Relaxed structures: Sn

In pure Sn, every Sn atom was replaced by C, Si, Ge or Pb. Each began in the structure of Sn, and the atoms and the lattice relaxed within its symmetry.

Pb (Fd-3m), unstable to distortion according to a learned potential, relaxed in PBEsol (Quantum ESPRESSO):
{"group": "Fd-3m", "origin": 2, "cell": {"a": 6.899}, "sites": [["Pb", "8a", 0.125, 0.125, 0.125]]}

Pb (Fd-3m), unstable to distortion according to a learned potential, relaxed in PBE (GPAW):
{"group": "Fd-3m", "origin": 2, "cell": {"a": 7.035}, "sites": [["Pb", "8b", 0.125, 0.125, 0.625]]}

Pb (Fd-3m), unstable to distortion according to a learned potential, relaxed in r2SCAN+rVV10 (VASP):
{"group": "Fd-3m", "origin": 2, "cell": {"a": 6.891}, "sites": [["Pb", "8b", 0.125, 0.125, 0.625]]}
